Relaxed structures: Pb2CdTe3

Films of Pb2CdTe3 were cut with (10-10) or (11-20) faces. Each has the bulk's composition, and bare surfaces. Indices refer to the conventional cell of the ordered crystal (P-3m1). On the cubic axes of the simpler crystal in which Cd and Pb aren't told apart, (10-10) is of the type {211} and (11-20) is of the type {110}. The in-plane lattice was held at the bulk's, and all atoms relaxed.

Pb2CdTe3 (P-3m1), relaxed in HSE06:
{"group": "P-3m1", "cell": {"a": 4.508, "c": 11.011}, "sites": [["Cd", "1b", 0, 0, 0.5], ["Pb", "2d", "1/3", "2/3", 0.8262], ["Te", "1a", 0, 0, 0], ["Te", "2d", "1/3", "2/3", 0.3515]]}

The (10-10) surface of Pb2CdTe3 (P-3m1), 11.6 Å film, relaxed in HSE06:
18
Lattice="4.5175 0 0 0 10.9814 0 0 0 23.2988" pbc="T T F"
Te 0 4.006 6.494
Pb 0 9.205 6.676
Te 2.259 0.053 7.56
Cd 2.259 5.104 7.781
Pb 0 2.115 8.908
Te 0 7.279 8.936
Pb 2.259 9.222 10.266
Te 2.259 3.868 10.485
Te 0 0 11.649
Cd 0 5.491 11.649
Te 2.259 7.113 12.814
Pb 2.259 1.76 13.033
Te 0 3.702 14.363
Pb 0 8.866 14.39
Cd 2.259 5.877 15.518
Te 2.259 10.929 15.739
Pb 0 1.777 16.622
Te 0 6.975 16.805

The (10-10) surface of Pb2CdTe3 (P-3m1), 11.6 Å film, relaxed in PBEsol:
18
Lattice="4.4572 0 0 0 10.8752 0 0 0 23.2988" pbc="T T F"
Te 0 3.973 6.566
Pb 0 9.111 6.737
Te 2.229 0.091 7.594
Cd 2.229 5.095 7.857
Pb 0 2.083 8.972
Te 0 7.167 8.986
Pb 2.229 9.125 10.272
Te 2.229 3.82 10.521
Te 0 0 11.649
Cd 0 5.438 11.649
Te 2.229 7.056 12.778
Pb 2.229 1.751 13.027
Te 0 3.709 14.313
Pb 0 8.792 14.327
Cd 2.229 5.78 15.442
Te 2.229 10.784 15.705
Pb 0 1.764 16.562
Te 0 6.902 16.733

The (10-10) surface of Pb2CdTe3 (P-3m1), 11.6 Å film, relaxed in r2SCAN:
18
Lattice="4.5145 0 0 0 11.0533 0 0 0 23.2988" pbc="T T F"
Te 0 4.051 6.49
Pb 0 9.242 6.666
Te 2.257 0.035 7.546
Cd 2.257 5.17 7.792
Pb 0 2.136 8.891
Te 0 7.318 8.948
Pb 2.257 9.281 10.274
Te 2.257 3.885 10.482
Te 0 0 11.649
Cd 0 5.527 11.649
Te 2.257 7.168 12.817
Pb 2.257 1.773 13.025
Te 0 3.735 14.351
Pb 0 8.917 14.408
Cd 2.257 5.883 15.507
Te 2.257 11.019 15.753
Pb 0 1.812 16.633
Te 0 7.003 16.808

The (11-20) surface of Pb2CdTe3 (P-3m1), 11.1 Å film, relaxed in HSE06:
30
Lattice="10.9814 0 0 0 7.8246 0 0 0 21.919" pbc="T T F"
Te 0 3.912 6.282
Pb 1.823 1.466 6.395
Te 6.933 1.617 6.413
Te 4.048 6.208 6.413
Pb 9.159 6.359 6.395
Cd 5.491 3.912 6.95
Te 0 0 8.282
Cd 5.491 0 8.398
Pb 9.002 2.654 8.499
Pb 1.979 5.171 8.499
Te 3.529 2.354 8.73
Te 7.452 5.471 8.73
Pb 1.661 1.368 10.96
Te 6.94 1.525 10.96
Te 0 3.912 10.96
Cd 5.491 3.912 10.96
Te 4.041 6.3 10.96
Pb 9.321 6.457 10.96
Te 3.529 2.354 13.189
Te 7.452 5.471 13.189
Pb 9.002 2.654 13.42
Pb 1.979 5.171 13.42
Cd 5.491 0 13.521
Te 0 0 13.637
Cd 5.491 3.912 14.969
Pb 1.823 1.466 15.524
Te 6.933 1.617 15.506
Te 4.048 6.208 15.506
Pb 9.159 6.359 15.524
Te 0 3.912 15.637

The (11-20) surface of Pb2CdTe3 (P-3m1), 11.1 Å film, relaxed in PBEsol:
30
Lattice="10.8752 0 0 0 7.7201 0 0 0 21.919" pbc="T T F"
Te 0 3.86 6.347
Pb 1.87 1.423 6.483
Te 6.868 1.542 6.496
Te 4.007 6.178 6.496
Pb 9.005 6.297 6.483
Cd 5.438 3.86 7.012
Te 0 0 8.357
Cd 5.438 0 8.538
Pb 8.942 2.624 8.552
Pb 1.934 5.096 8.552
Te 3.554 2.368 8.813
Te 7.321 5.352 8.813
Pb 1.648 1.279 10.96
Te 6.916 1.435 10.96
Te 0 3.86 10.96
Cd 5.438 3.86 10.96
Te 3.959 6.285 10.96
Pb 9.227 6.441 10.96
Te 3.554 2.368 13.106
Te 7.321 5.352 13.106
Cd 5.438 0 13.381
Pb 8.942 2.624 13.367
Pb 1.934 5.096 13.367
Te 0 0 13.562
Cd 5.438 3.86 14.907
Pb 1.87 1.423 15.436
Te 6.868 1.542 15.423
Te 4.007 6.178 15.423
Pb 9.005 6.297 15.436
Te 0 3.86 15.572

The (11-20) surface of Pb2CdTe3 (P-3m1), 11.1 Å film, relaxed in r2SCAN:
30
Lattice="11.0533 0 0 0 7.8193 0 0 0 21.919" pbc="T T F"
Te 0 3.91 6.278
Pb 1.848 1.468 6.388
Te 6.97 1.613 6.42
Te 4.083 6.207 6.42
Pb 9.205 6.352 6.388
Cd 5.527 3.91 6.971
Te 0 0 8.265
Cd 5.527 0 8.43
Pb 9.065 2.649 8.496
Pb 1.988 5.17 8.496
Te 3.554 2.36 8.739
Te 7.5 5.459 8.739
Pb 1.668 1.356 10.96
Te 6.993 1.516 10.96
Te 0 3.91 10.96
Cd 5.527 3.91 10.96
Te 4.061 6.303 10.96
Pb 9.385 6.464 10.96
Te 3.554 2.36 13.18
Te 7.5 5.459 13.18
Pb 9.065 2.649 13.423
Pb 1.988 5.17 13.423
Cd 5.527 0 13.489
Te 0 0 13.654
Cd 5.527 3.91 14.948
Pb 1.848 1.468 15.531
Te 6.97 1.613 15.499
Te 4.083 6.207 15.499
Pb 9.205 6.352 15.531
Te 0 3.91 15.641

The (11-20) surface of Pb2CdTe3 (P-3m1), 11.1 Å film, relaxed in r2SCAN+rVV10:
30
Lattice="10.9776 0 0 0 7.7683 0 0 0 21.919" pbc="T T F"
Te 0 3.884 6.309
Pb 1.873 1.453 6.416
Pb 9.104 6.316 6.416
Te 6.927 1.584 6.453
Te 4.051 6.184 6.453
Cd 5.489 3.884 7.003
Te 0 0 8.278
Cd 5.489 0 8.493
Pb 9.016 2.631 8.522
Pb 1.962 5.137 8.522
Te 3.545 2.358 8.783
Te 7.432 5.41 8.783
Pb 1.646 1.307 10.96
Te 6.966 1.475 10.96
Te 0 3.884 10.96
Cd 5.489 3.884 10.96
Te 4.011 6.294 10.96
Pb 9.331 6.462 10.96
Te 3.545 2.358 13.136
Te 7.432 5.41 13.136
Cd 5.489 0 13.426
Pb 9.016 2.631 13.397
Pb 1.962 5.137 13.397
Te 0 0 13.641
Cd 5.489 3.884 14.916
Pb 1.873 1.453 15.503
Te 6.927 1.584 15.466
Te 4.051 6.184 15.466
Pb 9.104 6.316 15.503
Te 0 3.884 15.61
